Ti3Cu3SiGe2 (P-62m)

Ti3Cu3SiGe2 was modelled from Sc3Cu3SiGe2 (P-62m) by replacing Sc by Ti.

Method
r2SCAN: meta-GGA DFT, gave the structure
HSE06: hybrid DFT, relaxed for itself
PBEsol: plane-wave DFT, relaxed for itself

Computing times, on virtual CPUs of a shared AMD EPYC server
Method | k-points | One run
r2SCAN | 5×5×8 | 38 s on 1 CPU
PBEsol | 5×5×8 | 29 s on 1 CPU
r2SCAN+D3(BJ) | 5×5×8 | 25 s on 1 CPU
HSE06 | 5×5×8 | 68 s on 4 CPUs
One run is the wall time to compute the 9-atom cell from scratch, at fixed geometry with those k-points, plus any analysis of its bands, orbitals and charges, which differs between methods.

The resistivity is only the part that phonons cause in a perfect, ordered crystal, by the Boltzmann equation with harmonic phonons and no thermal expansion. In tests, half of 74 compounds measured 1.1 to 2 times r2SCAN's value, or 1.2 to 2.1 times PBEsol's, in part from their defects. A quarter measured more, carbides often several times as much, and a few about a third less than was computed. With a mean free path under about 3 nm a real metal's resistivity begins to saturate. That is left out, and may be why PBEsol puts titanium's and vanadium's about 25% high. The mean over directions is the inverse of the mean conductivity, and is near a polycrystal's value. HSE06 tends to make a metal's bands too wide and its moments too large, so a GGA is often nearer to measurement.

Structure
The crystal is hexagonal (P-62m). Its primitive cell in POSCAR format:
Ti3Cu3SiGe2
1.0
6.2446 0 0
-3.1223 5.408 0
0 0 3.7529
Si Ti Cu Ge
1 3 3 2
Direct
0 0 0
0.4185 0 0
0.5815 0.5815 0
0 0.4185 0
0.7618 0 0.5
0.2382 0.2382 0.5
0 0.7618 0.5
0.3333 0.6667 0.5
0.6667 0.3333 0.5

Properties
Property | Method and value
Formation energy (eV/atom) | r2SCAN gives −0.481, HSE06 gives −0.456, PBEsol gives −0.519
Volume per atom (Å³) | r2SCAN gives 14.08, HSE06 gives 14.14, PBEsol gives 13.83
Resistivity from phonons at 300 K (mean over directions), in μΩ cm | PBEsol gives 101.7
Bulk modulus (GPa) | PBEsol gives 154

It has no band gap in r2SCAN, and the states at the Fermi level are mainly Ti d. It has none in HSE06 either.

Stability
At 0 K, PBEsol finds no imaginary vibration in a supercell of 108 atoms.